Monoclinic La3IrPt2 from first principles

The starting structure is a calculated one from the Alexandria database (agm005878608).

Method
Our DFT code relaxed the cell in r2SCAN, with our DFT code's soft PAW datasets, plane waves to 500 eV, Gaussian smearing of 0.1 eV. That geometry also served for the hybrid HSE06 (our DFT code). A copy was also relaxed with PBEsol (our DFT code) and the machine-learned potential PET-MAD-S 1.6.

Computing times, on virtual CPUs of a shared AMD EPYC server
Method | k-points | One run
r2SCAN (our DFT code) | 7×7×3 | 2.2 min on 1 CPU
r2SCAN (VASP) | 7×7×3 | not given
PBEsol (our DFT code) | 7×7×3 | 93 s on 1 CPU
HSE06 (our DFT code) | 7×7×3 | 67 s on 12 CPUs
PET-MAD-S 1.6 | n/a | under 1 s on 1 CPU
One run is the wall time to compute the 12-atom cell from scratch, at fixed geometry with those k-points, plus any analysis of its bands, orbitals and charges, which differs between methods.

HSE06 tends to make a metal's bands too wide and its moments too large, so a GGA is often nearer to measurement. The density of states is a broadened average over interpolated bands, and can be 20% or more from the value at the Fermi level itself.

Structure
data_La3IrPt2
_symmetry_space_group_name_H-M 'C2/m'
_symmetry_Int_Tables_number 12
_cell_length_a 13.922
_cell_length_b 4.598
_cell_length_c 9.802
_cell_angle_alpha 90
_cell_angle_beta 91.05
_cell_angle_gamma 90
loop_
_atom_site_label
_atom_site_fract_x
_atom_site_fract_y
_atom_site_fract_z
La1 0.0282 0 0.3083
La2 0.3111 0 0.3627
La3 0.634 0 0.0291
Ir1 0 0 0
Ir2 0 0.5 0.5
Pt1 0.1661 0 0.8339
Pt2 0.3313 0 0.666

Properties
Formation energy (eV/atom): r2SCAN gives −1.112, PBEsol gives −0.940, PET-MAD-S 1.6 gives −1.110
Volume per atom (Å³): r2SCAN gives 26.14, PBEsol gives 25.24, PET-MAD-S 1.6 gives 25.85
Bulk modulus (GPa): PBEsol gives 97, PET-MAD-S 1.6 gives 84
Density of states within 0.4 eV of E_F (states/eV per atom): r2SCAN gives 0.57, HSE06 gives 0.47, PBEsol gives 0.58
Shear modulus (GPa): PBEsol gives 28, PET-MAD-S 1.6 gives 37
Debye temperature from elasticity (K): PBEsol gives 184, PET-MAD-S 1.6 gives 210

It has no band gap in r2SCAN. It has none in HSE06 either.

Stability
At 0 K, PBEsol finds no imaginary vibration at the zone centre.